Computed properties of MgSnCl6 (R-3)

This crystal was modelled from MgSnF6 (R-3) by replacing F by Cl.

How was it computed?
r2SCAN: meta-GGA DFT (our DFT code), gave the structure
G0W0@r2SCAN: many-body GW (VASP), at the r2SCAN geometry
PBEsol: plane-wave DFT (our DFT code), relaxed for itself
PET-MAD-S 1.6: machine-learned potential, relaxed for itself

Computing times, on virtual CPUs of a shared AMD EPYC server
Method | k-points | One run
r2SCAN (our DFT code) | 5×5×5 | 32 s on 1 CPU
PBEsol (our DFT code) | 5×5×5 | 23 s on 1 CPU
r2SCAN+D3(BJ) (our DFT code) | 5×5×5 | 17 s on 1 CPU
r2SCAN-L (VASP) | 5×5×5 | not given
HSE06 (VASP) | 3×3×3 | not given
HISS (our DFT code) | 3×3×3 | 44 s on 1 CPU
G0W0@r2SCAN (VASP) | 3×3×3 | not given
evGW0@r2SCAN (VASP) | 2×2×2 | not given
G0W0+BSE (VASP) | 6×6×6 | not given
PET-MAD-S 1.6 | n/a | under 1 s on 1 CPU
One run is the wall time to compute the 8-atom cell from scratch, at fixed geometry with those k-points, plus any analysis of its bands, orbitals and charges, which differs between methods. The time of a method with +BSE in its name includes its semilocal bands and screening, but not the run whose gap it borrows.

The G0W0@r2SCAN gap is rough, as its basis and k-mesh aren't fully converged.

Where are the atoms?
{"space_group": "R-3 (No. 148, hexagonal axes)", "abc_angstrom": [6.229, 6.229, 17.001], "angles": [90, 90, 120], "sites": [["Cl", "18f", 0.0117, 0.3406, 0.084], ["Mg", "3a", 0, 0, 0], ["Sn", "3b", 0, 0, 0.5]]}

Mg has 6 Cl at 2.53 Å; Sn has 6 Cl at 2.46 Å.

What is known of its stability?
At 0 K, r2SCAN finds no imaginary vibration at the zone centre.

What does the calculation predict?
Property | r2SCAN | G0W0@r2SCAN | PBEsol | PET-MAD-S 1.6
Band gap (eV) | 2.86 | 4.82 | 2.27 | n/a
Formation energy (eV/atom) | −1.460 | n/a | −1.288 | −1.458
Volume per atom (Å³) | 23.80 | n/a | 23.37 | 23.56
Mean static permittivity | 8.7 | n/a | 9.3 | n/a
Bulk modulus (GPa) | n/a | n/a | 26 | 31
Harmonic-mean electron mass (m_e) | 0.781 | n/a | 0.643 | n/a
Harmonic-mean hole mass (m_e) | 1.10 | n/a | 0.96 | n/a

In r2SCAN the gap is direct; the valence edge is mainly Cl p; the conduction edge is mainly Cl p and Sn s. The self-consistent evGW0@r2SCAN in the program VASP gives a band gap of 5.12 eV. Excitons were added by the Bethe-Salpeter equation (G0W0+BSE, in VASP), on r2SCAN bands moved rigidly to the gap of G0W0@r2SCAN. In tests, such excitons' binding energies lay 10 to 90% above those of published calculations. The ions are held still. In a polar crystal their screening weakens the real binding, at times severalfold if it is well under 1 eV. The equation's k-mesh and limited bands can put its refractive index 5% off, or 10% near the absorption edge. Too narrow a borrowed gap puts the excitons too low by as much, and an index too high. In G0W0+BSE, the lowest direct exciton's binding energy is 1.16 eV, the lowest bright exciton's energy is 3.86 eV and the mean refractive index at 589 nm is 1.89. The binding energy counts from the smallest direct gap, and that exciton is dark or weak.